Relaxed structures: Hf2SnS4Se2

In Hf2SnS4Se2, one Se atom in 8 was replaced by P or Te. All runs used one cell of 36 atoms, in which the atoms and the lattice relaxed.

Hf2SnS4Se2 (P-3m1), relaxed in r2SCAN+D3(BJ):
{"group": "P-3m1", "cell": {"a": 3.695, "c": 18.068}, "sites": [["Hf", "2c", 0, 0, 0.1614], ["S", "2d", "1/3", "2/3", 0.2393], ["S", "2d", "1/3", "2/3", 0.9164], ["Se", "2d", "1/3", "2/3", 0.5893], ["Sn", "1b", 0, 0, 0.5]]}

Hf2SnS4Se2 (P-3m1), relaxed in rVV10:
{"group": "P-3m1", "cell": {"a": 3.748, "c": 17.974}, "sites": [["Hf", "2c", 0, 0, 0.1609], ["S", "2d", "1/3", "2/3", 0.0821], ["S", "2d", "1/3", "2/3", 0.7602], ["Se", "2d", "1/3", "2/3", 0.4075], ["Sn", "1b", 0, 0, 0.5]]}

Hf2SnS4Se2 (P-3m1), relaxed in r2SCAN+D3(BJ)-ATM:
{"group": "P-3m1", "cell": {"a": 3.699, "c": 18.2}, "sites": [["Hf", "2c", 0, 0, 0.1613], ["S", "2d", "1/3", "2/3", 0.2386], ["S", "2d", "1/3", "2/3", 0.9159], ["Se", "2d", "1/3", "2/3", 0.5887], ["Sn", "1b", 0, 0, 0.5]]}

Hf2SnS4Se2 (P-3m1), relaxed in HSE06+D3(BJ):
{"group": "P-3m1", "cell": {"a": 3.656, "c": 17.459}, "sites": [["Hf", "2c", 0, 0, 0.1617], ["S", "2d", "1/3", "2/3", 0.0806], ["S", "2d", "1/3", "2/3", 0.757], ["Se", "2d", "1/3", "2/3", 0.4081], ["Sn", "1b", 0, 0, 0.5]]}

P substituting for Se in Hf2SnS4Se2 (P-3m1), 1 in 8, spin-polarized, relaxed in r2SCAN+D3(BJ):
{"group": "P3m1", "cell": {"a": 7.354, "c": 18.152}, "sites": [["Hf", "1c", "2/3", "1/3", 0.1613], ["Hf", "1c", "2/3", "1/3", 0.8392], ["Hf", "3d", 0.1666, 0.3332, 0.1611], ["Hf", "3d", 0.1667, 0.3334, 0.8392], ["P", "1a", 0, 0, 0.4127], ["S", "1a", 0, 0, 0.0832], ["S", "1a", 0, 0, 0.7611], ["S", "1b", "1/3", "2/3", 0.2391], ["S", "1b", "1/3", "2/3", 0.9171], ["S", "3d", 0.0001, 0.5001, 0.7613], ["S", "3d", 0.3331, 0.1665, 0.2391], ["S", "3d", 0.3333, 0.1667, 0.9171], ["S", "3d", 0.5, 0, 0.0833], ["Se", "1b", "1/3", "2/3", 0.5853], ["Se", "3d", 0.3385, 0.1693, 0.5913], ["Se", "3d", 0.5008, 0.0017, 0.4092], ["Sn", "1c", "2/3", "1/3", 0.4997], ["Sn", "3d", 0.1623, 0.3245, 0.4988]]}

P substituting for Se in Hf2SnS4Se2 (P-3m1), 1 in 8, spin-polarized, relaxed in rVV10:
{"group": "P3m1", "cell": {"a": 7.457, "c": 18.085}, "sites": [["Hf", "1c", "2/3", "1/3", 0.1606], ["Hf", "1c", "2/3", "1/3", 0.84], ["Hf", "3d", 0.1666, 0.3332, 0.1605], ["Hf", "3d", 0.1667, 0.3335, 0.8399], ["P", "1a", 0, 0, 0.4107], ["S", "1a", 0, 0, 0.0816], ["S", "1a", 0, 0, 0.7607], ["S", "1b", "1/3", "2/3", 0.2395], ["S", "1b", "1/3", "2/3", 0.9188], ["S", "3d", 0.0001, 0.5, 0.7609], ["S", "3d", 0.333, 0.1665, 0.2395], ["S", "3d", 0.3332, 0.1666, 0.9187], ["S", "3d", 0.5, 0.0001, 0.0817], ["Se", "1b", "1/3", "2/3", 0.588], ["Se", "3d", 0.3392, 0.1696, 0.5947], ["Se", "3d", 0.5009, 0.0019, 0.4058], ["Sn", "1c", "2/3", "1/3", 0.4996], ["Sn", "3d", 0.162, 0.324, 0.4985]]}

P substituting for Se in Hf2SnS4Se2 (P-3m1), 1 in 8, spin-polarized, relaxed in r2SCAN+D3(BJ)-ATM:
{"group": "P3m1", "cell": {"a": 7.362, "c": 18.287}, "sites": [["Hf", "1c", "2/3", "1/3", 0.1612], ["Hf", "1c", "2/3", "1/3", 0.8393], ["Hf", "3d", 0.1666, 0.3332, 0.1611], ["Hf", "3d", 0.1667, 0.3334, 0.8393], ["P", "1a", 0, 0, 0.4133], ["S", "1a", 0, 0, 0.0837], ["S", "1a", 0, 0, 0.7619], ["S", "1b", "1/3", "2/3", 0.2384], ["S", "1b", "1/3", "2/3", 0.9166], ["S", "3d", 0.0001, 0.5001, 0.762], ["S", "3d", 0.3331, 0.1666, 0.2384], ["S", "3d", 0.3333, 0.1667, 0.9166], ["S", "3d", 0.5, 0, 0.0838], ["Se", "1b", "1/3", "2/3", 0.5846], ["Se", "3d", 0.3384, 0.1692, 0.5907], ["Se", "3d", 0.5009, 0.0018, 0.4099], ["Sn", "1c", "2/3", "1/3", 0.4998], ["Sn", "3d", 0.1623, 0.3245, 0.4988]]}

Te substituting for Se in Hf2SnS4Se2 (P-3m1), 1 in 8, relaxed in r2SCAN+D3(BJ):
{"group": "P3m1", "cell": {"a": 7.413, "c": 18.193}, "sites": [["Hf", "1c", "2/3", "1/3", 0.1587], ["Hf", "1c", "2/3", "1/3", 0.8389], ["Hf", "3d", 0.1667, 0.3333, 0.8388], ["Hf", "3d", 0.1668, 0.3337, 0.1589], ["S", "1a", 0, 0, 0.0821], ["S", "1a", 0, 0, 0.7618], ["S", "1b", "1/3", "2/3", 0.2363], ["S", "1b", "1/3", "2/3", 0.9158], ["S", "3d", 0.0002, 0.5001, 0.0819], ["S", "3d", 0.3333, 0.1666, 0.9159], ["S", "3d", 0.3339, 0.1669, 0.2359], ["S", "3d", 0.5, 0.0001, 0.7619], ["Se", "1b", "1/3", "2/3", 0.5923], ["Se", "3d", 0.0018, 0.5009, 0.4149], ["Se", "3d", 0.3342, 0.1671, 0.5918], ["Sn", "1c", "2/3", "1/3", 0.5024], ["Sn", "3d", 0.1674, 0.3347, 0.5036], ["Te", "1a", 0, 0, 0.4012]]}

Te substituting for Se in Hf2SnS4Se2 (P-3m1), 1 in 8, relaxed in rVV10:
{"group": "P3m1", "cell": {"a": 7.517, "c": 18.103}, "sites": [["Hf", "1c", "2/3", "1/3", 0.1584], ["Hf", "1c", "2/3", "1/3", 0.8395], ["Hf", "3d", 0.1667, 0.3333, 0.8394], ["Hf", "3d", 0.1669, 0.3338, 0.1581], ["S", "1a", 0, 0, 0.0804], ["S", "1a", 0, 0, 0.7612], ["S", "1b", "1/3", "2/3", 0.2367], ["S", "1b", "1/3", "2/3", 0.9174], ["S", "3d", 0, 0.5, 0.0802], ["S", "3d", 0.3332, 0.1666, 0.9175], ["S", "3d", 0.3336, 0.1668, 0.2363], ["S", "3d", 0.5001, 0.0001, 0.7613], ["Se", "1b", "1/3", "2/3", 0.5957], ["Se", "3d", 0.0032, 0.5016, 0.4117], ["Se", "3d", 0.3351, 0.1676, 0.595], ["Sn", "1c", "2/3", "1/3", 0.5016], ["Sn", "3d", 0.1673, 0.3346, 0.5041], ["Te", "1a", 0, 0, 0.3982]]}

Te substituting for Se in Hf2SnS4Se2 (P-3m1), 1 in 8, relaxed in r2SCAN+D3(BJ)-ATM:
{"group": "P3m1", "cell": {"a": 7.421, "c": 18.329}, "sites": [["Hf", "1c", "2/3", "1/3", 0.1586], ["Hf", "1c", "2/3", "1/3", 0.839], ["Hf", "3d", 0.1667, 0.3333, 0.839], ["Hf", "3d", 0.1668, 0.3336, 0.1588], ["S", "1a", 0, 0, 0.0826], ["S", "1a", 0, 0, 0.7626], ["S", "1b", "1/3", "2/3", 0.2355], ["S", "1b", "1/3", "2/3", 0.9154], ["S", "3d", 0.0002, 0.5001, 0.0824], ["S", "3d", 0.3333, 0.1666, 0.9154], ["S", "3d", 0.3338, 0.1669, 0.2352], ["S", "3d", 0.5, 0, 0.7626], ["Se", "1b", "1/3", "2/3", 0.5916], ["Se", "3d", 0.0017, 0.5008, 0.4156], ["Se", "3d", 0.3339, 0.167, 0.5911], ["Sn", "1c", "2/3", "1/3", 0.5025], ["Sn", "3d", 0.1673, 0.3347, 0.5036], ["Te", "1a", 0, 0, 0.4018]]}

Te substituting for Se in Hf2SnS4Se2 (P-3m1), 1 in 8, relaxed in HSE06+D3(BJ):
{"group": "P3m1", "cell": {"a": 7.335, "c": 17.552}, "sites": [["Hf", "1c", "2/3", "1/3", 0.1592], ["Hf", "1c", "2/3", "1/3", 0.8386], ["Hf", "3d", 0.1667, 0.3333, 0.8385], ["Hf", "3d", 0.1669, 0.3338, 0.1596], ["S", "1a", 0, 0, 0.0794], ["S", "1a", 0, 0, 0.758], ["S", "1b", "1/3", "2/3", 0.2405], ["S", "1b", "1/3", "2/3", 0.9189], ["S", "3d", 0.0004, 0.5002, 0.0791], ["S", "3d", 0.3333, 0.1666, 0.919], ["S", "3d", 0.3342, 0.1671, 0.2399], ["S", "3d", 0.5, 0.0001, 0.7581], ["Se", "1b", "1/3", "2/3", 0.5949], ["Se", "3d", 0.0024, 0.5012, 0.4116], ["Se", "3d", 0.3352, 0.1676, 0.5941], ["Sn", "1c", "2/3", "1/3", 0.5013], ["Sn", "3d", 0.1674, 0.3348, 0.5036], ["Te", "1a", 0, 0, 0.3988]]}
